Crystal record: Mg2CdSn3O6 (Cm)

The starting structure is that of SnO (P4/nmm), with 1/6 of the Sn replaced by Cd and 1/3 of the Sn replaced by Mg in one ordered arrangement.

Structure relaxed by HSE06+D3 in the program VASP. Relaxed separately: r2SCAN+D3(BJ) (VASP) and the machine-learned potential MACE-MPA-0+D3(BJ).

Computing times, on virtual CPUs of a shared Intel Xeon server
Method | k-points | One run
HSE06+D3 (VASP) | 3×3×3 | not given
r2SCAN+D3(BJ) (VASP) | 5×5×5 | not given
r2SCAN (GPAW) | 5×5×5 | 7.8 min on 8 CPUs
MGGAC (VASP) | 5×5×5 | not given
r2SCANh (VASP) | 3×3×3 | not given
MACE-MPA-0+D3(BJ) | n/a | under 1 s on 1 CPU
One run is the wall time to compute the 12-atom cell from scratch, at fixed geometry with those k-points, plus any analysis of its bands, orbitals and charges, which differs between methods. Semilocal runs correct the energies, forces and stresses of HSE06+D3 (VASP) for a coarse k-mesh, and a single run's time leaves them out.

HSE06+D3 (VASP): In tests on layered crystals, this functional mostly had a layer's own lattice within 1%, but put the layers 2 to 3% too far apart. The HSE06+D3 k-mesh is coarse, which can put its gap about 0.05 eV off.

The crystal is monoclinic (Cm). Its primitive cell in extended XYZ format, in Å:
12
Lattice="-7.159 -2.7021 0.0211 -7.159 2.7021 0.0211 1.0392 0 -5.3261" pbc="T T T"
O -3.528 1.318 -0.004
O -3.528 -1.318 -0.004
O -7.61 1.35 -3.581
O -7.61 -1.35 -3.581
O -5.663 -1.322 -1.751
O -5.663 1.322 -1.751
Mg -6.174 0 -3.168
Mg -1.017 0 -4.978
Cd -11.013 0 -1.776
Sn -5.239 0 -0.115
Sn -9.24 0 -3.802
Sn -0.109 0 -1.908

Mg has 4 O at 2.00 to 2.01 Å.

Property | HSE06+D3 | r2SCAN+D3(BJ) | MACE-MPA-0+D3(BJ)
Band gap (eV) | 2.50 | 1.95 | n/a
Formation energy (eV/atom) | n/a | −1.831 | −1.777
Volume per atom (Å³) | 17.16 | 17.20 | 17.54
Bulk modulus (GPa) | n/a | n/a | 78
Harmonic-mean electron mass (m_e) | 0.288 | 0.293 | n/a
Harmonic-mean hole mass (m_e) | 0.80 | 0.82 | n/a

In HSE06+D3 the gap is indirect. Local-orbital vdW-DF2 in the program SIESTA disagrees on the volume per atom, giving 19.72 Å³.

At 0 K, MACE-MPA-0+D3(BJ) finds no imaginary vibration in a supercell of 24 atoms.